Relaxed structures: Na2TaNbO6

In Na2TaNbO6, a fraction x of the Na atoms was replaced by K. Every composition used one cell of 10 atoms with 2 of these sites, and the atoms and the lattice relaxed.

KNaTaNbO6 (Pmmm), relaxed in PBE (Quantum ESPRESSO):
{"group": "Pmmm", "cell": {"a": 4.001, "b": 5.659, "c": 5.661}, "sites": [["K", "1f", 0.5, 0.5, 0], ["Na", "1d", 0.5, 0, 0.5], ["Nb", "1a", 0, 0, 0], ["O", "1b", 0.5, 0, 0], ["O", "1h", 0.5, 0.5, 0.5], ["O", "4u", 0, 0.2477, 0.2521], ["Ta", "1g", 0, 0.5, 0.5]]}
